Relaxed structures: TiNb4AlC2

In TiNb4AlC2, every Nb atom was replaced by V, Mo or Hf. Each began in the structure of TiNb4AlC2, and the atoms and the lattice relaxed within its symmetry.

TiNb4AlC2 (P-6m2), relaxed in r2SCAN (our DFT code):
{"group": "P-6m2", "cell": {"a": 3.094, "c": 14.342}, "sites": [["Al", "1b", 0, 0, 0.5], ["C", "2i", "2/3", "1/3", 0.256], ["Nb", "2g", 0, 0, 0.1683], ["Nb", "2h", "1/3", "2/3", 0.3441], ["Ti", "1c", "1/3", "2/3", 0]]}

TiNb4AlC2 (P-6m2), relaxed in r2SCAN+SOC (our DFT code):
{"group": "P-6m2", "cell": {"a": 3.094, "c": 14.344}, "sites": [["Al", "1b", 0, 0, 0.5], ["C", "2i", "2/3", "1/3", 0.256], ["Nb", "2g", 0, 0, 0.1683], ["Nb", "2h", "1/3", "2/3", 0.3441], ["Ti", "1c", "1/3", "2/3", 0]]}

TiNb4AlC2 (P-6m2), relaxed in TM (VASP):
{"group": "P-6m2", "cell": {"a": 3.081, "c": 14.297}, "sites": [["Al", "1b", 0, 0, 0.5], ["C", "2i", "2/3", "1/3", 0.2561], ["Nb", "2g", 0, 0, 0.1687], ["Nb", "2h", "1/3", "2/3", 0.344], ["Ti", "1c", "1/3", "2/3", 0]]}

TiNb4AlC2 (P-6m2), relaxed in HSE06 (our DFT code):
{"group": "P-6m2", "cell": {"a": 3.078, "c": 14.311}, "sites": [["Al", "1b", 0, 0, 0.5], ["C", "2i", "2/3", "1/3", 0.256], ["Nb", "2g", 0, 0, 0.1691], ["Nb", "2h", "1/3", "2/3", 0.3438], ["Ti", "1c", "1/3", "2/3", 0]]}

TiV4AlC2 (P-6m2), unstable to distortion according to a learned potential, relaxed in PBEsol (our DFT code):
{"group": "P-6m2", "cell": {"a": 2.868, "c": 13.396}, "sites": [["Al", "1b", 0, 0, 0.5], ["C", "2i", "2/3", "1/3", 0.2561], ["Ti", "1c", "1/3", "2/3", 0], ["V", "2g", 0, 0, 0.1723], ["V", "2h", "1/3", "2/3", 0.3401]]}

TiV4AlC2 (P-6m2), unstable to distortion according to a learned potential, relaxed in r2SCAN+SOC (our DFT code):
{"group": "P-6m2", "cell": {"a": 2.882, "c": 13.487}, "sites": [["Al", "1b", 0, 0, 0.5], ["C", "2i", "2/3", "1/3", 0.2564], ["Ti", "1c", "1/3", "2/3", 0], ["V", "2g", 0, 0, 0.1721], ["V", "2h", "1/3", "2/3", 0.3407]]}

TiV4AlC2 (P-6m2), unstable to distortion according to a learned potential, relaxed in TM (VASP):
{"group": "P-6m2", "cell": {"a": 2.877, "c": 13.472}, "sites": [["Al", "1b", 0, 0, 0.5], ["C", "2i", "2/3", "1/3", 0.2564], ["Ti", "1c", "1/3", "2/3", 0], ["V", "2g", 0, 0, 0.1717], ["V", "2h", "1/3", "2/3", 0.3411]]}

TiV4AlC2 (P-6m2), unstable to distortion according to a learned potential, relaxed in HSE06 (our DFT code):
{"group": "P-6m2", "cell": {"a": 2.86, "c": 13.423}, "sites": [["Al", "1b", 0, 0, 0.5], ["C", "2i", "2/3", "1/3", 0.2562], ["Ti", "1c", "1/3", "2/3", 0], ["V", "2g", 0, 0, 0.172], ["V", "2h", "1/3", "2/3", 0.3407]]}

TiMo4AlC2 (P-6m2), unstable to distortion according to a learned potential, relaxed in PBEsol (our DFT code):
{"group": "P-6m2", "cell": {"a": 3.002, "c": 13.603}, "sites": [["Al", "1b", 0, 0, 0.5], ["C", "2i", "2/3", "1/3", 0.2539], ["Mo", "2g", 0, 0, 0.1673], ["Mo", "2h", "1/3", "2/3", 0.3419], ["Ti", "1c", "1/3", "2/3", 0]]}

TiMo4AlC2 (P-6m2), unstable to distortion according to a learned potential, relaxed in r2SCAN+SOC (our DFT code):
{"group": "P-6m2", "cell": {"a": 3.021, "c": 13.657}, "sites": [["Al", "1b", 0, 0, 0.5], ["C", "2i", "2/3", "1/3", 0.2543], ["Mo", "2g", 0, 0, 0.1676], ["Mo", "2h", "1/3", "2/3", 0.3426], ["Ti", "1c", "1/3", "2/3", 0]]}

TiMo4AlC2 (P-6m2), unstable to distortion according to a learned potential, relaxed in TM (VASP):
{"group": "P-6m2", "cell": {"a": 3.009, "c": 13.683}, "sites": [["Al", "1b", 0, 0, 0.5], ["C", "2i", "2/3", "1/3", 0.2545], ["Mo", "2g", 0, 0, 0.1678], ["Mo", "2h", "1/3", "2/3", 0.3425], ["Ti", "1c", "1/3", "2/3", 0]]}

TiMo4AlC2 (P-6m2), unstable to distortion according to a learned potential, relaxed in HSE06 (our DFT code):
{"group": "P-6m2", "cell": {"a": 3.012, "c": 13.536}, "sites": [["Al", "1b", 0, 0, 0.5], ["C", "2i", "2/3", "1/3", 0.254], ["Mo", "2g", 0, 0, 0.1679], ["Mo", "2h", "1/3", "2/3", 0.3414], ["Ti", "1c", "1/3", "2/3", 0]]}

TiHf4AlC2 (P-6m2), relaxed in PBEsol (our DFT code):
{"group": "P-6m2", "cell": {"a": 3.207, "c": 14.651}, "sites": [["Al", "1b", 0, 0, 0.5], ["C", "2i", "2/3", "1/3", 0.2554], ["Hf", "2g", 0, 0, 0.1641], ["Hf", "2h", "1/3", "2/3", 0.3388], ["Ti", "1c", "1/3", "2/3", 0]]}

TiHf4AlC2 (P-6m2), relaxed in r2SCAN+SOC (our DFT code):
{"group": "P-6m2", "cell": {"a": 3.229, "c": 14.732}, "sites": [["Al", "1b", 0, 0, 0.5], ["C", "2i", "2/3", "1/3", 0.2568], ["Hf", "2g", 0, 0, 0.165], ["Hf", "2h", "1/3", "2/3", 0.3395], ["Ti", "1c", "1/3", "2/3", 0]]}

TiHf4AlC2 (P-6m2), relaxed in TM (VASP):
{"group": "P-6m2", "cell": {"a": 3.21, "c": 14.691}, "sites": [["Al", "1b", 0, 0, 0.5], ["C", "2i", "2/3", "1/3", 0.2563], ["Hf", "2g", 0, 0, 0.1653], ["Hf", "2h", "1/3", "2/3", 0.3396], ["Ti", "1c", "1/3", "2/3", 0]]}

TiHf4AlC2 (P-6m2), relaxed in HSE06 (our DFT code):
{"group": "P-6m2", "cell": {"a": 3.236, "c": 14.755}, "sites": [["Al", "1b", 0, 0, 0.5], ["C", "2i", "2/3", "1/3", 0.257], ["Hf", "2g", 0, 0, 0.1649], ["Hf", "2h", "1/3", "2/3", 0.3388], ["Ti", "1c", "1/3", "2/3", 0]]}

TiMo4AlC2 (P-6m2), held on the lattice of TiNb4AlC2, relaxed in r2SCAN (our DFT code):
{"group": "P-6m2", "cell": {"a": 3.094, "c": 14.343}, "sites": [["Al", "1b", 0, 0, 0.5], ["C", "2i", "2/3", "1/3", 0.2535], ["Mo", "2g", 0, 0, 0.1709], ["Mo", "2h", "1/3", "2/3", 0.3374], ["Ti", "1c", "1/3", "2/3", 0]]}

TiMo4AlC2 (P-6m2), held on the lattice of TiNb4AlC2, relaxed in PBEsol (our DFT code):
{"group": "P-6m2", "cell": {"a": 3.075, "c": 14.227}, "sites": [["Al", "1b", 0, 0, 0.5], ["C", "2i", "2/3", "1/3", 0.2535], ["Mo", "2g", 0, 0, 0.1712], ["Mo", "2h", "1/3", "2/3", 0.3372], ["Ti", "1c", "1/3", "2/3", 0]]}

TiMo4AlC2 (P-6m2), held on the lattice of TiNb4AlC2, relaxed in r2SCAN+SOC (our DFT code):
{"group": "P-6m2", "cell": {"a": 3.094, "c": 14.344}, "sites": [["Al", "1b", 0, 0, 0.5], ["C", "2i", "2/3", "1/3", 0.2535], ["Mo", "2g", 0, 0, 0.1709], ["Mo", "2h", "1/3", "2/3", 0.3374], ["Ti", "1c", "1/3", "2/3", 0]]}

TiMo4AlC2 (P-6m2), held on the lattice of TiNb4AlC2, relaxed in TM (VASP):
{"group": "P-6m2", "cell": {"a": 3.082, "c": 14.297}, "sites": [["Al", "1b", 0, 0, 0.5], ["C", "2i", "2/3", "1/3", 0.2539], ["Mo", "2g", 0, 0, 0.1713], ["Mo", "2h", "1/3", "2/3", 0.338], ["Ti", "1c", "1/3", "2/3", 0]]}

TiMo4AlC2 (P-6m2), held on the lattice of TiNb4AlC2, relaxed in HSE06 (our DFT code):
{"group": "P-6m2", "cell": {"a": 3.078, "c": 14.314}, "sites": [["Al", "1b", 0, 0, 0.5], ["C", "2i", "2/3", "1/3", 0.2523], ["Mo", "2g", 0, 0, 0.1701], ["Mo", "2h", "1/3", "2/3", 0.3355], ["Ti", "1c", "1/3", "2/3", 0]]}
